Magnetic moments of PrErFeSi2 (C2/m)

The starting structure is that of Er2RuGe2 (C2/m), with the Er on one of its sites replaced by Pr, Ru replaced by Fe, and Ge replaced by Si.

VASP relaxed the atoms and the lattice in PBE, with PBE PAW potentials (Si, Fe_pv, Pr_3, Er_3), a 520 eV cutoff, Gaussian smearing of 0.1 eV and 7×7×3 k-points along the computed cell's own vectors. The spins are collinear and spin–orbit coupling is left out, so no moment has an orbital part. An atom's moment is the part within a sphere round it, so the atoms' moments needn't add up to the cell's. In a test, a search of spin orders like the one below ended with antiparallel spins for three in four known antiferromagnets, and with parallel ones for seven in eight ferromagnets.

Computing times, on virtual CPUs of a shared Intel Xeon server
Method | k-points | Work | Runs | Total CPU time
PBE (VASP) | 7×7×3 | 1 cell of 10 atoms, relaxed | 6 | 8.4 h
A total includes any relaxation, mostly from another method's geometry, and further runs for band edges, spin states, other properties or references, whose cells and meshes can differ.

The 4f electrons of Pr are frozen in the core, as in Pr³⁺, so no computed moment includes theirs. By Hund's rules the free ion has 3.2 μB, from spin and orbit together, and a crystal's field can lower that. The 4f electrons of Er are frozen in the core, as in Er³⁺, so no computed moment includes theirs. By Hund's rules the free ion has 9 μB, from spin and orbit together, and a crystal's field can lower that. The PBE formation energy is against the pure elements, each relaxed by the same method, and has no fitted corrections. In a test on known compounds, such values lay typically 0.05 eV per atom from measured enthalpies, and over 0.18 in one case of ten. It doesn't show whether the crystal is stable against other compounds.

The crystal is monoclinic, C2/m (No. 12), with a = 11.057 Å, b = 4.160 Å, c = 10.135 Å, β = 120.9°. These and the sites are of the conventional cell, and the computed one has 10 atoms.

Element | Site | Position | Spin moment in PBE, without the 4f electrons of Pr and Er (μB)
Si | 4i | 0.3277, 0, 0.4288 | 0.00
Si | 4i | 0.5064, 0, 0.1269 | 0.00
Fe | 4i | 0.2779, 0, 0.6255 | 0.00
Pr | 4i | 0.0107, 0, 0.6758 | 0.00
Er | 4i | 0.1794, 0, 0.1033 | 0.00

Property | Method and value
Net spin moment of the 10-atom cell, without the 4f electrons of Pr and Er | PBE gives 0.00 μB
Formation energy | PBE gives −0.612 eV/atom
Volume | PBE gives 20.01 Å³ per atom

In PBE the state given has no atom with a moment of 0.1 μB or more, and no gap or one of under 0.1 eV. Its spins started with sizes of 3 μB on Fe. The crystal was first relaxed from a start with parallel spins, and two other patterns of signs were then tried at that geometry. The first state is the one given. The nearest other had antiparallel spins that cancel, and lay within 1 meV per atom of Fe of it, above or below. So small a difference leaves the true order open. The relaxation kept the symmetry of the atoms and their starting spins. Any distortions of under 0.02 Å were then averaged out.